Relaxed structures: Ti2Si5C7

The amount of N in Ti2Si5C7 was varied, by putting it in place of one C atom (site 6 of 7) in cells of 56 and 14 atoms. In each cell the atoms and the lattice relaxed.

N substituting for C (site 6 of 7) in Ti2Si5C7 (R3m), 3.57% N, spin-polarized, relaxed in r2SCAN:
{"group": "R3m", "cell": {"a": 6.276, "c": 54.548}, "sites": [["C", "3a", 0, 0, 0.0358], ["C", "3a", 0, 0, 0.3232], ["C", "3a", 0, 0, 0.4605], ["C", "3a", 0, 0, 0.6113], ["C", "3a", 0, 0, 0.7484], ["C", "3a", 0, 0, 0.8461], ["C", "9b", 0.0012, 0.5006, 0.8466], ["C", "9b", 0.1667, 0.3333, 0.3691], ["C", "9b", 0.1667, 0.3335, 0.0817], ["C", "9b", 0.1669, 0.3337, 0.944], ["C", "9b", 0.1669, 0.3339, 0.6565], ["C", "9b", 0.167, 0.334, 0.7937], ["C", "9b", 0.1675, 0.3349, 0.5585], ["N", "3a", 0, 0, 0.2239], ["Si", "3a", 0, 0, 0.001], ["Si", "3a", 0, 0, 0.1901], ["Si", "3a", 0, 0, 0.2882], ["Si", "3a", 0, 0, 0.4264], ["Si", "3a", 0, 0, 0.7136], ["Si", "9b", 0.1667, 0.3333, 0.6215], ["Si", "9b", 0.1667, 0.3334, 0.0469], ["Si", "9b", 0.1667, 0.3335, 0.7597], ["Si", "9b", 0.1668, 0.3336, 0.3342], ["Si", "9b", 0.1673, 0.3345, 0.5237], ["Ti", "3a", 0, 0, 0.5735], ["Ti", "3a", 0, 0, 0.8078], ["Ti", "9b", 0.0003, 0.5002, 0.808], ["Ti", "9b", 0.1687, 0.3374, 0.906]]}

N substituting for C (site 6 of 7) in Ti2Si5C7 (R3m), 3.57% N, spin-polarized, relaxed in PBEsol:
{"group": "R3m", "cell": {"a": 6.264, "c": 54.418}, "sites": [["C", "3a", 0, 0, 0.1539], ["C", "3a", 0, 0, 0.2515], ["C", "3a", 0, 0, 0.3889], ["C", "3a", 0, 0, 0.5392], ["C", "3a", 0, 0, 0.6769], ["C", "3a", 0, 0, 0.9642], ["C", "9b", 0, 0.5, 0.9642], ["C", "9b", 0.0002, 0.5001, 0.2515], ["C", "9b", 0.0005, 0.5002, 0.6769], ["C", "9b", 0.0005, 0.5002, 0.3895], ["C", "9b", 0.0005, 0.5002, 0.5394], ["C", "9b", 0.0015, 0.5008, 0.7748], ["C", "9b", 0.1672, 0.3345, 0.4868], ["N", "3a", 0, 0, 0.776], ["Si", "3a", 0, 0, 0.2865], ["Si", "3a", 0, 0, 0.5735], ["Si", "3a", 0, 0, 0.7119], ["Si", "3a", 0, 0, 0.81], ["Si", "3a", 0, 0, 0.9991], ["Si", "9b", 0.0001, 0.5001, 0.2864], ["Si", "9b", 0.0001, 0.5001, 0.5736], ["Si", "9b", 0.0003, 0.5001, 0.9992], ["Si", "9b", 0.0003, 0.5002, 0.712], ["Si", "9b", 0.0009, 0.5004, 0.8097], ["Ti", "3a", 0, 0, 0.192], ["Ti", "3a", 0, 0, 0.4265], ["Ti", "9b", 0.0042, 0.5021, 0.4274], ["Ti", "9b", 0.167, 0.3339, 0.5252]]}

N substituting for C (site 6 of 7) in Ti2Si5C7 (R3m), 14.3% N, spin-polarized, relaxed in r2SCAN:
14
Lattice="1.5644 2.7097 0 -1.5644 2.7097 0 0 -1.8064 18.126" pbc="T T T"
C 0 3.613 0.567
Si 0 3.613 2.475
C 0 1.806 3.07
Ti 0 1.806 5.142
N 0 3.613 5.911
Si 0 3.613 7.761
C 0 0 8.278
Ti 0 0 10.423
C 0 1.806 11.201
Si 0 1.806 13.06
C 0 0 13.677
Si 0 0 15.578
C 0 3.613 16.186
Si 0 3.613 18.086

N substituting for C (site 6 of 7) in Ti2Si5C7 (R3m), 14.3% N, spin-polarized, relaxed in PBEsol:
14
Lattice="1.5625 2.7063 0 -1.5625 2.7063 0 0 -1.8042 18.0665" pbc="T T T"
C 0 3.608 0.575
Si 0 3.608 2.481
C 0 1.804 3.079
Ti 0 1.804 5.136
N 0 3.608 5.87
Si 0 3.608 7.74
C 0 0 8.245
Ti 0 0 10.376
C 0 1.804 11.15
Si 0 1.804 13.01
C 0 0 13.626
Si 0 0 15.528
C 0 3.608 16.134
Si 0 3.608 18.035

N substituting for C (site 6 of 7) in Ti2Si5C7 (R3m), 14.3% N, spin-polarized, relaxed in HSE06:
14
Lattice="1.5612 2.7042 0 -1.5612 2.7042 0 0 -1.8028 18.0757" pbc="T T T"
C 0 3.606 0.57
Si 0 3.606 2.472
C 0 1.803 3.071
Ti 0 1.803 5.131
N 0 3.606 5.884
Si 0 3.606 7.737
C 0 0 8.252
Ti 0 0 10.391
C 0 1.803 11.162
Si 0 1.803 13.022
C 0 0 13.638
Si 0 0 15.536
C 0 3.606 16.143
Si 0 3.606 18.04
